Ti2Pd2GeSi (R3m)

This crystal was derived from Ti2Pt2GeSi (R3m; itself made from TiPtGe by substitution) by replacing Pt by Pd.

How was it computed?
Our DFT code relaxed the cell in r2SCAN, with our DFT code's soft PAW datasets, plane waves to 500 eV, Gaussian smearing of 0.02 eV. That geometry also served for the hybrid HSE06 (our DFT code).

Computing times, on virtual CPUs of a shared AMD EPYC server
Method | k-points | One run
r2SCAN (our DFT code) | 7×7×7 | 53 s on 1 CPU
TASK (GPAW) | 7×7×7 | not given
TASK (GPAW, second run) | 7×7×7 | not given
HSE12s (VASP) | 4×4×4 | not given
HSE06 (our DFT code) | 4×4×4 | 58 s on 1 CPU
One run is the wall time to compute the 6-atom cell from scratch, at fixed geometry with those k-points, plus any analysis of its bands, orbitals and charges, which differs between methods.

For the thermal conductivity, force constants were fitted to randomly displaced supercells, with k-meshes of their own, for the phonons' Boltzmann equation with three-phonon, four-phonon and isotope scattering. The crystal is perfect, ordered and at its 0 K volume, and conduction and scattering by electrons are left out. With r2SCAN or PBEsol, half of about 90 measured crystals came within a fifth and nine in ten within a factor of 2, not counting the softest and most anharmonic, for which no value is given. A random alloy can conduct several times less than an ordered one, and tens of times less if its masses differ widely. A learned potential lacks long-range dipole forces, and is typically 10 to 25% from DFT.

Where are the atoms?
The crystal is trigonal (R3m). Its primitive cell in POSCAR format:
Ti2Pd2GeSi
1.0
2.0781 3.5994 0
-2.0781 3.5994 0
0 -2.3996 6.7938
Si Ti Ge Pd
1 2 1 2
Direct
0.2503 0.2503 0.751
0.9997 0.9997 0.9991
0.5003 0.5003 0.5009
0.7495 0.7495 0.2485
0.127 0.127 0.3809
0.6232 0.6232 0.8696

What does the calculation predict?
Band gap (eV): r2SCAN gives 0.80, HSE06 gives 1.04
Formation energy (eV/atom): r2SCAN gives −0.695
Volume per atom (Å³): r2SCAN gives 16.94
Mean lattice thermal conductivity at 300 K (W/(m K)): r2SCAN gives 23.9

In r2SCAN the gap is indirect; the valence edge is mainly Ti d.

What is known of its stability?
At 0 K, r2SCAN finds no imaginary vibration at the zone centre.